Relaxed structures from a DFT study of Mo on Hf's site in HfO2 (Pca21)

They can include metastable forms and reference structures, such as a clean host or a free molecule. Learned potentials proposed many of the starting structures, and made any amorphous part.

A periodic cell (Hf63MoO128, charge -3, atomic moments summing to 1 μB), relaxed in r2SCAN:
192
Lattice="0 10.0601 10.1175 0 10.0601 -10.1175 -10.4923 10.0601 0" pbc="T T T"
O -1.222 10.293 -8.875
O -3.841 14.91 -8.863
O -6.453 15.288 -8.86
O -9.09 19.87 -8.813
O -1.939 12.965 -8.262
O -7.161 17.949 -8.302
Hf -0.173 8.943 -7.624
Hf -2.76 11.23 -7.622
Hf -5.411 13.924 -7.602
Hf -8.046 16.284 -7.577
O -1.402 10.254 -6.329
O -4.034 14.904 -6.332
O -6.659 15.271 -6.33
O -9.241 19.86 -6.287
O -0.703 7.888 -5.767
O -3.305 12.233 -5.758
O -5.936 12.917 -5.803
O -8.554 17.238 -5.754
O -3.325 17.258 -5.789
O -5.949 17.937 -5.781
O -0.695 12.998 -5.63
O -8.48 22.233 -5.589
Hf -2.429 8.898 -5.062
Hf -5.056 11.251 -5.064
Hf -7.694 13.913 -5.056
Hf -5.07 16.258 -5.053
Hf -7.697 18.949 -5.057
Hf -10.291 21.322 -5.109
Hf -2.45 13.93 -5.044
Hf -10.313 16.272 -5.037
O -1.188 5.201 -3.791
O -3.821 9.883 -3.805
O -6.44 10.226 -3.833
O -1.199 10.27 -3.815
O -9.042 14.909 -3.781
O -3.833 14.919 -3.788
O -6.443 15.268 -3.796
O -1.206 15.289 -3.794
O -9.084 19.931 -3.786
O -3.829 19.933 -3.802
O -6.459 20.314 -3.798
O -9.072 24.972 -3.776
O -1.918 7.898 -3.251
O -7.135 12.887 -3.305
O -4.549 17.276 -3.255
O -1.912 17.92 -3.294
O -4.552 12.233 -3.232
O -1.949 12.95 -3.199
O -9.795 17.274 -3.243
O -7.175 17.943 -3.235
O -9.816 22.284 -3.207
O -7.174 23.011 -3.193
Hf -8.078 11.199 -2.593
Hf -0.146 3.79 -2.48
Hf -2.783 6.203 -2.529
Hf -5.416 8.895 -2.535
Hf -0.167 8.906 -2.546
Hf -2.799 11.247 -2.535
Hf -5.473 13.912 -2.483
Hf -0.181 13.922 -2.53
Hf -8.04 16.246 -2.488
Hf -2.802 16.281 -2.523
Hf -5.435 18.95 -2.523
Hf -8.061 21.309 -2.542
O -1.56 20.148 -1.394
O -1.436 5.245 -1.271
O -4.029 9.873 -1.277
O -6.634 10.29 -1.296
O -1.42 10.264 -1.281
O -4.053 14.894 -1.255
O -6.673 15.275 -1.26
O -1.427 15.281 -1.267
O -9.301 19.949 -1.273
O -4.114 19.956 -1.265
O -6.697 20.318 -1.272
O -9.294 24.964 -1.257
O -9.33 14.954 -1.237
O -8.641 12.357 -1.031
O -0.735 2.867 -0.763
O -3.335 7.22 -0.729
O -5.959 7.903 -0.736
O -0.71 7.909 -0.724
O -3.339 12.24 -0.715
O -0.711 12.931 -0.709
O -8.587 17.293 -0.714
O -3.345 17.273 -0.731
O -5.964 17.949 -0.713
O -0.699 17.926 -0.71
O -8.576 22.303 -0.711
O -3.34 22.296 -0.719
O -5.952 22.997 -0.712
O -8.558 27.308 -0.688
O -6.002 12.912 -0.648
Hf -2.407 3.841 -0.004
Hf -5.077 6.218 -0.004
Hf -7.723 8.945 -0.029
Hf -2.451 8.898 -0.012
Hf -5.081 11.234 -0.009
Hf -2.459 13.927 -0.004
Hf -5.109 16.243 0
Hf -10.335 16.281 0.011
Hf -7.704 18.957 -0.004
Hf -2.441 18.971 -0.004
Hf -10.323 21.307 -0.01
Hf -5.083 21.311 -0.002
Hf -7.699 23.993 -0.004
Hf -10.313 26.336 0.018
Hf -7.846 13.751 0.159
Mo -9.952 11.567 0.374
O -1.223 5.238 1.245
O -6.449 10.247 1.239
O -1.212 10.259 1.242
O -9.08 19.952 1.239
O -3.831 9.882 1.255
O -3.828 14.915 1.263
O -9.088 14.973 1.327
O -6.454 15.29 1.292
O -1.211 15.281 1.262
O -3.842 19.934 1.254
O -6.454 20.317 1.254
O -9.07 24.961 1.274
O -4.536 7.211 1.798
O -1.922 7.891 1.792
O -4.565 12.239 1.822
O -1.93 12.922 1.799
O -9.776 17.296 1.816
O -4.543 17.269 1.815
O -7.163 17.97 1.816
O -1.907 17.956 1.818
O -9.793 22.302 1.8
O -4.534 22.294 1.812
O -7.155 22.982 1.791
O -9.797 27.314 1.836
O -7.199 12.997 2.012
Hf -0.152 3.836 2.543
Hf -2.79 6.194 2.514
Hf -5.428 8.891 2.525
Hf -0.179 8.893 2.512
Hf -2.808 11.243 2.526
O -9.97 12.007 2.456
Hf -0.175 13.927 2.528
Hf -8.021 16.278 2.549
Hf -2.791 16.283 2.531
Hf -5.406 18.961 2.521
Hf -8.036 21.302 2.509
Hf -8.071 11.234 2.552
Hf -5.41 13.942 2.555
O -9.272 19.929 3.745
O -1.401 5.228 3.777
O -4.029 9.871 3.783
O -6.621 10.238 3.787
O -1.42 10.242 3.76
O -9.254 14.887 3.825
O -4.024 14.92 3.798
O -6.635 15.311 3.817
O -1.415 15.286 3.79
O -4.024 19.944 3.781
O -6.653 20.319 3.772
O -9.296 24.958 3.803
O -0.695 7.887 4.317
O -3.322 12.235 4.333
O -0.719 12.91 4.295
O -3.325 17.278 4.339
O -5.939 17.957 4.33
O -8.563 22.299 4.29
O -5.906 12.957 4.401
O -8.57 17.264 4.356
Hf -7.685 18.951 5.038
Hf -10.325 21.285 5.007
Hf -2.441 8.88 5.058
Hf -5.071 11.233 5.058
Hf -7.676 13.925 5.085
Hf -2.433 13.919 5.066
Hf -10.316 16.267 5.074
Hf -5.066 16.274 5.065
O -1.197 10.251 6.272
O -3.82 14.914 6.318
O -6.442 15.292 6.334
O -9.093 19.923 6.25
O -9.788 22.303 6.731
O -1.926 12.913 6.848
O -4.559 12.238 6.869
O -9.793 17.268 6.886
O -4.539 17.275 6.866
O -7.165 17.954 6.858
Hf -0.175 8.934 7.633
Hf -2.792 11.229 7.595
Hf -5.413 13.923 7.594
Hf -8.054 16.287 7.605
O -4.043 14.919 8.844
O -9.187 19.875 8.785
O -6.663 15.291 8.854

A periodic cell (Hf31MoO64, charge +2), relaxed in HSE06:
96
Lattice="10.4923 0 0 5.2462 -10.0601 0 5.2462 0 -10.1175" pbc="T T T"
Hf 15.925 -8.886 -10.096
Hf 13.295 -6.202 -10.092
Hf 18.453 -6.186 -10.054
Hf 10.675 -3.883 -10.106
Hf 15.89 -3.842 -10.115
Hf 8.087 -1.217 -10.068
O 19.937 -9.816 -8.945
O 14.514 -4.842 -8.851
O 6.686 -0.16 -8.885
O 14.582 -9.892 -8.838
O 11.898 -5.232 -8.835
O 17.136 -5.199 -8.844
O 9.28 -4.85 -8.85
O 11.982 -0.146 -8.826
O 11.146 -7.944 -8.462
O 16.444 -7.855 -8.319
O 8.568 -7.183 -8.293
O 13.81 -7.203 -8.3
O 5.971 -2.847 -8.319
O 11.215 -2.845 -8.333
O 8.598 -2.169 -8.29
O 13.842 -2.127 -8.318
Hf 12.978 -8.903 -7.592
Hf 10.321 -6.198 -7.576
Hf 15.553 -6.193 -7.557
Hf 7.704 -3.85 -7.564
Hf 12.946 -3.834 -7.58
Hf 5.107 -1.178 -7.58
Hf 18.174 -8.83 -7.53
Hf 10.362 -1.176 -7.547
O 9.083 -9.871 -6.365
O 14.327 -9.862 -6.315
O 6.459 -5.207 -6.319
O 11.703 -5.202 -6.319
O 9.096 -4.847 -6.329
O 14.317 -4.836 -6.318
O 6.473 -0.181 -6.338
O 11.698 -0.164 -6.277
O 12.371 -7.857 -5.853
O 7.139 -7.874 -5.759
O 9.767 -7.213 -5.8
O 15.02 -7.197 -5.762
O 7.162 -2.854 -5.778
O 12.4 -2.834 -5.799
O 4.543 -2.155 -5.788
O 9.785 -2.165 -5.767
Hf 10.662 -8.889 -5.065
Hf 8.043 -6.191 -5.057
Hf 13.268 -6.202 -5.057
Hf 5.409 -3.836 -5.058
Hf 8.035 -1.168 -5.054
Hf 13.284 -1.164 -5.051
Hf 15.892 -8.874 -5.014
Hf 10.669 -3.85 -5.047
O 9.268 -9.856 -3.798
O 14.51 -9.878 -3.777
O 6.64 -5.224 -3.792
O 11.906 -5.216 -3.78
O 9.272 -4.844 -3.794
O 14.522 -4.83 -3.797
O 6.643 -0.187 -3.799
O 11.908 -0.198 -3.724
O 11.213 -7.875 -3.275
O 3.338 -2.184 -3.268
O 5.966 -7.885 -3.22
O 8.568 -7.197 -3.241
O 13.849 -7.21 -3.238
O 5.959 -2.868 -3.243
O 11.208 -2.864 -3.243
O 8.575 -2.171 -3.24
Hf 5.1 -6.167 -2.601
Hf 7.716 -8.87 -2.517
Hf 12.933 -8.881 -2.53
Hf 10.322 -6.199 -2.521
Hf 7.702 -3.86 -2.522
Hf 12.951 -3.862 -2.516
Hf 5.066 -1.184 -2.532
Hf 10.296 -1.193 -2.532
O 9.041 -9.921 -1.258
O 6.454 -5.283 -1.251
O 3.836 -4.985 -1.253
O 9.078 -4.85 -1.257
O 6.457 -0.192 -1.255
O 14.352 -9.829 -1.227
O 11.686 -5.206 -1.244
O 1.075 -0.076 -1.179
O 12.427 -7.868 -0.731
O 9.75 -7.242 -0.74
O 7.171 -2.882 -0.714
O 1.907 -2.832 -0.739
O 4.535 -2.228 -0.742
O 9.776 -2.164 -0.735
O 7.125 -7.979 -0.603
O 4.64 -7.441 -0.629
Mo 5.429 -8.903 -0.005
Hf 8.036 -1.188 -0.003

A periodic cell (Hf31MoO64, charge +1, net moment 1 μB), relaxed in HSE06:
96
Lattice="10.4923 0 0 5.2462 -10.0601 0 5.2462 0 -10.1175" pbc="T T T"
Hf 15.913 -8.886 -10.106
Hf 13.289 -6.193 -10.104
Hf 18.51 -6.211 -10.091
Hf 10.671 -3.859 -10.108
Hf 15.905 -3.849 -10.113
Hf 8.056 -1.192 -10.089
Hf 13.302 -1.161 -10.111
O 19.842 -9.807 -8.883
O 17.149 -5.213 -8.855
O 14.519 -4.845 -8.853
O 6.646 -0.18 -8.875
O 14.544 -9.881 -8.842
O 11.898 -5.231 -8.84
O 9.285 -4.845 -8.85
O 11.935 -0.169 -8.839
O 11.144 -7.953 -8.442
O 16.443 -7.876 -8.317
O 8.567 -7.182 -8.294
O 13.801 -7.209 -8.314
O 5.958 -2.855 -8.313
O 11.205 -2.855 -8.314
O 8.581 -2.167 -8.304
O 13.83 -2.141 -8.311
Hf 12.963 -8.908 -7.59
Hf 18.195 -8.865 -7.567
Hf 10.315 -6.197 -7.581
Hf 15.56 -6.203 -7.574
Hf 7.698 -3.853 -7.576
Hf 12.945 -3.842 -7.579
Hf 5.086 -1.165 -7.592
Hf 10.343 -1.176 -7.564
O 9.082 -9.875 -6.334
O 14.321 -9.87 -6.318
O 6.455 -5.215 -6.322
O 11.698 -5.207 -6.323
O 9.088 -4.851 -6.33
O 14.32 -4.843 -6.32
O 6.465 -0.183 -6.332
O 11.702 -0.178 -6.299
O 7.156 -7.883 -5.773
O 12.378 -7.863 -5.846
O 9.777 -7.212 -5.799
O 15.023 -7.208 -5.782
O 7.168 -2.862 -5.774
O 12.407 -2.847 -5.787
O 4.543 -2.164 -5.785
O 9.786 -2.168 -5.773
Hf 10.664 -8.888 -5.057
Hf 8.04 -6.201 -5.053
Hf 13.277 -6.205 -5.06
Hf 5.412 -3.846 -5.053
Hf 15.907 -8.88 -5.037
Hf 10.667 -3.851 -5.047
Hf 8.039 -1.175 -5.046
Hf 13.29 -1.173 -5.048
O 9.28 -9.862 -3.788
O 14.528 -9.875 -3.778
O 6.65 -5.221 -3.788
O 11.909 -5.214 -3.789
O 9.279 -4.841 -3.793
O 14.531 -4.844 -3.79
O 6.659 -0.178 -3.794
O 11.914 -0.195 -3.748
O 5.967 -7.881 -3.252
O 11.214 -7.875 -3.268
O 13.837 -7.208 -3.258
O 3.342 -2.18 -3.256
O 8.572 -7.198 -3.243
O 5.961 -2.857 -3.247
O 11.207 -2.856 -3.245
O 8.582 -2.162 -3.233
Hf 7.707 -8.878 -2.522
Hf 12.949 -8.877 -2.519
Hf 5.09 -6.198 -2.546
Hf 10.324 -6.2 -2.525
Hf 7.701 -3.852 -2.519
Hf 12.952 -3.861 -2.521
Hf 5.077 -1.175 -2.524
Hf 10.318 -1.175 -2.517
O 9.058 -9.894 -1.257
O 6.461 -5.237 -1.255
O 11.699 -5.212 -1.255
O 3.838 -4.914 -1.254
O 9.084 -4.841 -1.258
O 6.469 -0.187 -1.258
O 14.371 -9.817 -1.221
O 1.132 -0.082 -1.205
O 7.101 -7.921 -0.668
O 12.395 -7.874 -0.728
O 4.567 -7.338 -0.706
O 9.749 -7.226 -0.736
O 7.174 -2.859 -0.708
O 1.908 -2.834 -0.739
O 4.536 -2.192 -0.728
O 9.788 -2.158 -0.722
Mo 5.449 -8.865 0

A periodic cell (Hf31MoO64, net moment 2 μB), relaxed in HSE06:
96
Lattice="10.4923 0 0 5.2462 -10.0601 0 5.2462 0 -10.1175" pbc="T T T"
Mo 10.701 -8.908 -10.079
Hf 15.908 -8.891 -10.113
Hf 13.276 -6.208 -10.109
Hf 18.543 -6.228 -10.097
Hf 10.667 -3.852 -10.105
Hf 15.91 -3.864 -10.11
Hf 8.041 -1.177 -10.107
Hf 13.301 -1.158 -10.116
O 14.516 -9.871 -8.851
O 19.775 -9.839 -8.869
O 6.627 -0.189 -8.859
O 11.905 -5.215 -8.845
O 17.15 -5.22 -8.848
O 9.285 -4.84 -8.843
O 14.523 -4.841 -8.846
O 11.9 -0.19 -8.848
O 11.202 -7.891 -8.39
O 16.441 -7.89 -8.311
O 8.569 -7.186 -8.279
O 13.817 -7.204 -8.308
O 5.95 -2.861 -8.303
O 11.197 -2.859 -8.298
O 8.568 -2.166 -8.302
O 13.821 -2.154 -8.304
Hf 12.945 -8.894 -7.589
Hf 18.191 -8.884 -7.585
Hf 10.322 -6.201 -7.585
Hf 15.569 -6.203 -7.583
Hf 7.697 -3.859 -7.577
Hf 12.946 -3.85 -7.579
Hf 5.072 -1.165 -7.589
Hf 10.322 -1.173 -7.579
O 9.081 -9.875 -6.327
O 14.324 -9.872 -6.324
O 6.456 -5.219 -6.317
O 11.705 -5.214 -6.32
O 9.085 -4.845 -6.319
O 14.326 -4.842 -6.315
O 6.459 -0.185 -6.326
O 11.706 -0.19 -6.314
O 7.165 -7.89 -5.779
O 12.398 -7.877 -5.81
O 9.792 -7.206 -5.785
O 15.028 -7.206 -5.785
O 7.167 -2.863 -5.77
O 12.413 -2.858 -5.772
O 4.543 -2.171 -5.775
O 9.79 -2.168 -5.774
Hf 15.911 -8.885 -5.054
Hf 8.04 -6.203 -5.052
Hf 13.29 -6.206 -5.05
Hf 8.042 -1.177 -5.05
Hf 10.665 -8.889 -5.049
Hf 5.419 -3.859 -5.042
Hf 10.664 -3.854 -5.046
Hf 13.292 -1.174 -5.046
O 9.283 -9.874 -3.792
O 14.53 -9.874 -3.793
O 6.665 -5.218 -3.783
O 11.909 -5.218 -3.791
O 14.535 -4.853 -3.778
O 9.286 -4.844 -3.787
O 6.664 -0.184 -3.792
O 11.906 -0.194 -3.771
O 5.961 -7.882 -3.272
O 11.208 -7.885 -3.253
O 8.582 -7.205 -3.251
O 13.827 -7.209 -3.25
O 5.957 -2.856 -3.243
O 11.204 -2.86 -3.239
O 3.335 -2.178 -3.244
O 8.582 -2.166 -3.24
Hf 7.687 -8.875 -2.513
Hf 12.957 -8.888 -2.515
Hf 5.084 -6.227 -2.501
Hf 10.325 -6.205 -2.52
Hf 7.702 -3.853 -2.518
Hf 12.949 -3.866 -2.516
Hf 5.078 -1.172 -2.524
Hf 10.324 -1.165 -2.51
O 9.077 -9.878 -1.263
O 14.358 -9.858 -1.257
O 6.458 -5.213 -1.255
O 11.705 -5.223 -1.259
O 9.079 -4.848 -1.257
O 6.467 -0.191 -1.263
O 3.838 -4.871 -1.248
O 1.2 -0.157 -1.222
O 7.127 -7.881 -0.733
O 12.399 -7.892 -0.717
O 4.541 -7.255 -0.693
O 9.769 -7.213 -0.723
O 1.917 -2.857 -0.719
O 7.166 -2.855 -0.711
O 4.537 -2.174 -0.719
O 9.788 -2.175 -0.715

A periodic cell (Hf31MoO64, charge -1, net moment 3 μB), relaxed in HSE06:
96
Lattice="10.4923 0 0 5.2462 -10.0601 0 5.2462 0 -10.1175" pbc="T T T"
Hf 18.559 -6.232 -10.111
Hf 15.917 -3.868 -10.114
Mo 10.805 -8.802 -9.933
O 14.515 -9.871 -8.863
O 19.763 -9.86 -8.875
O 11.891 -0.193 -8.865
O 11.894 -5.223 -8.846
O 17.146 -5.228 -8.848
O 9.272 -4.822 -8.848
O 14.521 -4.836 -8.847
O 6.657 -0.195 -8.827
O 16.441 -7.896 -8.303
O 8.568 -7.176 -8.278
O 13.818 -7.201 -8.312
O 5.946 -2.862 -8.303
O 11.2 -2.862 -8.311
O 8.567 -2.164 -8.305
O 13.819 -2.166 -8.292
O 11.193 -7.877 -8.143
Hf 12.958 -8.884 -7.562
Hf 18.204 -8.893 -7.612
Hf 10.303 -6.165 -7.556
Hf 15.572 -6.203 -7.587
Hf 7.689 -3.852 -7.588
Hf 12.946 -3.854 -7.578
Hf 5.071 -1.156 -7.604
Hf 10.318 -1.174 -7.602
O 9.091 -9.864 -6.332
O 14.343 -9.877 -6.336
O 6.452 -5.22 -6.318
O 11.705 -5.209 -6.308
O 9.07 -4.834 -6.31
O 14.328 -4.84 -6.317
O 6.465 -0.194 -6.315
O 11.719 -0.196 -6.346
O 7.178 -7.896 -5.788
O 15.036 -7.203 -5.789
O 7.163 -2.864 -5.776
O 12.413 -2.86 -5.771
O 4.545 -2.166 -5.777
O 9.795 -2.171 -5.794
O 12.44 -7.908 -5.728
O 9.797 -7.18 -5.739
Hf 10.669 -8.883 -5.054
Hf 15.921 -8.895 -5.075
Hf 8.047 -1.177 -5.058
Hf 13.293 -1.17 -5.062
Hf 8.035 -6.213 -5.039
Hf 13.298 -6.204 -5.038
Hf 5.416 -3.857 -5.047
Hf 10.662 -3.843 -5.03
O 9.276 -9.873 -3.801
O 14.532 -9.868 -3.825
O 6.667 -5.208 -3.789
O 11.91 -5.219 -3.788
O 9.288 -4.852 -3.788
O 14.535 -4.853 -3.781
O 6.657 -0.2 -3.791
O 11.896 -0.185 -3.822
O 5.955 -7.884 -3.283
O 3.322 -2.172 -3.251
O 8.585 -2.196 -3.288
O 11.183 -7.899 -3.24
O 8.567 -7.205 -3.233
O 13.818 -7.202 -3.238
O 5.948 -2.856 -3.246
O 11.196 -2.862 -3.232
Hf 7.665 -8.901 -2.516
Hf 12.95 -8.904 -2.522
Hf 5.078 -6.239 -2.489
Hf 10.322 -6.212 -2.525
Hf 7.702 -3.852 -2.528
Hf 12.945 -3.859 -2.516
Hf 5.07 -1.166 -2.53
Hf 10.315 -1.145 -2.498
O 14.222 -9.996 -1.356
O 9.082 -9.857 -1.268
O 6.463 -5.207 -1.26
O 11.712 -5.232 -1.266
O 3.841 -4.84 -1.257
O 9.083 -4.84 -1.265
O 1.256 -0.243 -1.296
O 6.413 -0.183 -1.263
O 7.181 -7.86 -0.738
O 12.412 -7.905 -0.709
O 4.545 -7.199 -0.71
O 9.796 -7.183 -0.708
O 1.93 -2.886 -0.698
O 7.155 -2.854 -0.728
O 4.528 -2.167 -0.723
O 9.79 -2.199 -0.712
Hf 10.652 -8.885 -0.003
Hf 8.041 -6.189 0
Hf 5.412 -3.853 -0.002
Hf 2.772 -1.159 -0.018
Hf 8.046 -1.162 -0.008

A periodic cell (Hf31MoO64, charge -2, net moment 2 μB), relaxed in HSE06:
96
Lattice="10.4923 0 0 5.2462 -10.0601 0 5.2462 0 -10.1175" pbc="T T T"
Hf 13.282 -6.196 -10.115
Hf 18.587 -6.249 -10.108
Hf 15.922 -3.872 -10.109
Hf 10.647 -3.838 -10.115
Mo 11.02 -8.808 -9.85
O 14.517 -9.89 -8.897
O 19.785 -9.87 -8.884
O 17.146 -5.247 -8.855
O 11.893 -0.194 -8.873
O 11.882 -5.245 -8.838
O 9.266 -4.819 -8.845
O 14.515 -4.828 -8.846
O 6.627 -0.363 -8.778
O 16.432 -7.912 -8.295
O 8.547 -7.162 -8.262
O 13.815 -7.179 -8.309
O 5.92 -2.915 -8.275
O 11.205 -2.87 -8.307
O 8.581 -2.189 -8.318
O 13.813 -2.178 -8.286
O 11.095 -7.92 -7.972
Hf 12.887 -8.883 -7.643
Hf 18.225 -8.902 -7.63
Hf 15.568 -6.208 -7.594
Hf 7.68 -3.855 -7.594
Hf 12.943 -3.869 -7.575
Hf 5.058 -1.17 -7.6
Hf 10.309 -1.172 -7.615
Hf 10.291 -6.157 -7.535
O 14.346 -9.881 -6.379
O 11.732 -0.21 -6.361
O 9.093 -9.865 -6.336
O 6.45 -5.229 -6.312
O 11.703 -5.206 -6.297
O 9.064 -4.827 -6.304
O 14.329 -4.842 -6.31
O 6.462 -0.198 -6.304
O 7.188 -7.908 -5.8
O 15.044 -7.198 -5.79
O 7.164 -2.862 -5.778
O 12.415 -2.864 -5.765
O 4.539 -2.175 -5.755
O 9.798 -2.169 -5.801
O 12.456 -7.908 -5.691
O 9.792 -7.152 -5.7
Hf 10.683 -8.865 -5.076
Hf 15.913 -8.903 -5.116
Hf 8.046 -1.157 -5.084
Hf 13.293 -1.17 -5.067
Hf 8.027 -6.216 -5.039
Hf 13.311 -6.213 -5.022
Hf 5.42 -3.864 -5.036
Hf 10.662 -3.835 -5.023
O 14.528 -9.858 -3.85
O 9.276 -9.868 -3.822
O 6.685 -5.198 -3.777
O 11.917 -5.216 -3.782
O 14.555 -4.862 -3.764
O 9.292 -4.843 -3.782
O 6.653 -0.2 -3.794
O 11.881 -0.201 -3.829
O 5.948 -7.881 -3.346
O 8.578 -7.199 -3.251
O 8.592 -2.19 -3.306
O 11.176 -7.899 -3.231
O 13.824 -7.193 -3.202
O 11.194 -2.86 -3.226
O 5.948 -2.845 -3.245
O 3.315 -2.167 -3.247
Hf 7.661 -8.888 -2.561
Hf 12.94 -8.904 -2.532
Hf 10.323 -6.205 -2.527
Hf 12.951 -3.86 -2.507
Hf 7.703 -3.833 -2.523
Hf 5.065 -1.154 -2.54
Hf 10.307 -1.133 -2.498
Hf 5.108 -6.275 -2.441
O 14.175 -10.04 -1.401
O 9.066 -9.837 -1.293
O 6.455 -5.153 -1.255
O 11.713 -5.228 -1.268
O 9.078 -4.84 -1.262
O 1.237 -0.184 -1.279
O 6.389 -0.17 -1.267
O 3.837 -4.839 -1.249
O 7.173 -7.747 -0.913
O 12.426 -7.913 -0.704
O 4.599 -7.187 -0.658
O 9.809 -7.171 -0.699
O 1.924 -2.871 -0.7
O 7.155 -2.832 -0.724
O 4.522 -2.159 -0.734
O 9.797 -2.202 -0.713
Hf 10.646 -8.88 -0.008
Hf 8.056 -1.151 -0.001
Hf 2.771 -1.134 -0.023

A periodic cell (Hf31MoO64, charge -3, net moment 1 μB), relaxed in HSE06:
96
Lattice="10.4923 0 0 5.2462 -10.0601 0 5.2462 0 -10.1175" pbc="T T T"
Hf 10.64 -3.826 -10.114
Hf 13.126 -6.408 -9.982
Mo 11.141 -8.608 -9.83
O 14.527 -9.89 -8.905
O 19.782 -9.845 -8.897
O 17.141 -5.233 -8.854
O 9.261 -4.818 -8.863
O 11.895 -0.191 -8.893
O 11.871 -5.201 -8.799
O 14.507 -4.844 -8.834
O 6.641 -0.283 -8.822
O 16.427 -7.908 -8.308
O 8.551 -7.155 -8.275
O 5.935 -2.888 -8.294
O 11.216 -2.857 -8.306
O 8.579 -2.183 -8.332
O 13.827 -2.168 -8.292
O 13.8 -7.135 -8.133
O 11.046 -8.037 -7.79
Hf 18.241 -8.905 -7.656
Hf 12.906 -8.889 -7.615
Hf 10.317 -6.192 -7.563
Hf 15.584 -6.194 -7.582
Hf 7.691 -3.851 -7.603
Hf 12.969 -3.871 -7.58
Hf 10.318 -1.178 -7.627
Hf 5.077 -1.136 -7.635
O 9.111 -9.87 -6.354
O 14.366 -9.897 -6.383
O 11.757 -0.227 -6.393
O 6.471 -5.229 -6.308
O 11.733 -5.239 -6.293
O 9.092 -4.841 -6.331
O 14.356 -4.825 -6.296
O 6.497 -0.24 -6.308
O 7.21 -7.92 -5.828
O 15.075 -7.19 -5.774
O 7.19 -2.884 -5.775
O 12.427 -2.884 -5.767
O 4.563 -2.182 -5.777
O 9.812 -2.187 -5.809
O 9.811 -7.142 -5.691
O 12.502 -7.949 -5.618
Hf 15.923 -8.917 -5.153
Hf 10.7 -8.864 -5.102
Hf 8.044 -6.223 -5.052
Hf 8.063 -1.18 -5.074
Hf 13.318 -1.192 -5.101
Hf 13.338 -6.213 -5.014
Hf 5.436 -3.867 -5.024
Hf 10.676 -3.865 -5.032
O 9.293 -9.893 -3.854
O 14.542 -9.876 -3.863
O 11.885 -0.234 -3.873
O 6.714 -5.21 -3.762
O 11.931 -5.223 -3.776
O 9.306 -4.865 -3.792
O 14.585 -4.884 -3.76
O 6.664 -0.207 -3.802
O 5.941 -7.904 -3.428
O 8.591 -7.234 -3.297
O 3.323 -2.183 -3.27
O 8.593 -2.208 -3.294
O 11.161 -7.912 -3.214
O 13.835 -7.197 -3.192
O 11.19 -2.868 -3.235
O 5.955 -2.847 -3.247
Hf 7.661 -8.931 -2.636
Hf 5.075 -1.162 -2.554
Hf 12.937 -8.897 -2.547
Hf 10.274 -6.223 -2.493
Hf 7.718 -3.862 -2.48
Hf 12.948 -3.864 -2.511
Hf 10.314 -1.137 -2.499
Hf 5.151 -6.318 -2.431
O 14.182 -10.027 -1.414
O 9.058 -9.835 -1.318
O 11.696 -5.245 -1.258
O 9.075 -4.855 -1.262
O 3.817 -4.827 -1.256
O 1.256 -0.165 -1.309
O 6.393 -0.174 -1.282
O 7.046 -7.675 -1.164
O 6.412 -5.132 -1.231
O 12.401 -7.903 -0.715
O 4.551 -7.181 -0.678
O 9.719 -7.216 -0.661
O 1.908 -2.865 -0.718
O 7.154 -2.814 -0.718
O 4.516 -2.151 -0.746
O 9.799 -2.198 -0.715
Hf 10.647 -8.891 -0.022
Hf 13.329 -6.23 -0.009
Hf 10.634 -3.899 0.001
Hf 2.754 -1.123 -0.046
Hf 8.071 -1.137 -0.01
